Crystal record: MgHf2Ni4Al (P-3m1)

The starting structure is a calculated one from the Open Quantum Materials Database.

Method
r2SCAN: meta-GGA DFT (our DFT code), gave the structure
HSE06: hybrid DFT (our DFT code), at the r2SCAN geometry
PBEsol: plane-wave DFT (our DFT code), relaxed for itself
SevenNet-l3i5: machine-learned potential, relaxed for itself

Computing times, on virtual CPUs of a shared AMD EPYC server
Method | k-points | One run
r2SCAN (our DFT code) | 11×11×5 | 68 s on 1 CPU
r2SCAN (VASP) | 11×11×5 | not given
PBEsol (our DFT code) | 11×11×5 | 39 s on 1 CPU
r2SCAN (our DFT code, second run) | 11×11×5 | 40 s on 1 CPU
HSE06 (our DFT code) | 10×10×5 | 57 s on 12 CPUs
SevenNet-l3i5 | n/a | under 1 s on 1 CPU
One run is the wall time to compute the 8-atom cell from scratch, at fixed geometry with those k-points, plus any analysis of its bands, orbitals and charges, which differs between methods.

The properties listed below are for a state with no moment on Ni. HSE06 tends to make a metal's bands too wide and its moments too large, so a GGA is often nearer to measurement. The density of states is a broadened average over interpolated bands, and can be 20% or more from the value at the Fermi level itself.

Structure
{"space_group": "P-3m1 (No. 164)", "abc_angstrom": [4.115, 4.115, 7.962], "angles": [90, 90, 120], "sites": [["Mg", "1a", 0, 0, 0], ["Al", "1b", 0, 0, 0.5], ["Ni", "2d", 0.6667, 0.3333, 0.4139], ["Ni", "2d", 0.6667, 0.3333, 0.0922], ["Hf", "2d", 0.3333, 0.6667, 0.2546]]}

Properties
Property | r2SCAN | HSE06 | PBEsol | SevenNet-l3i5
Formation energy (eV/atom) | −0.456 | n/a | −0.470 | −0.483
Volume per atom (Å³) | 14.59 | n/a | 14.42 | 15.05
Bulk modulus (GPa) | n/a | n/a | 151 | 153
Density of states at E_F (states/eV per atom) | 0.60 | 0.46 | 0.64 | n/a
Shear modulus (GPa) | n/a | n/a | 61 | 42
Debye temperature from elasticity (K) | n/a | n/a | 352 | 297
Highest phonon at Γ (cm⁻¹) | n/a | n/a | 367 | 346

It has no band gap in r2SCAN, and the states at the Fermi level are mainly Hf d and Ni d. It has none in HSE06 either.

Stability
At 0 K, PBEsol finds no imaginary vibration at the zone centre.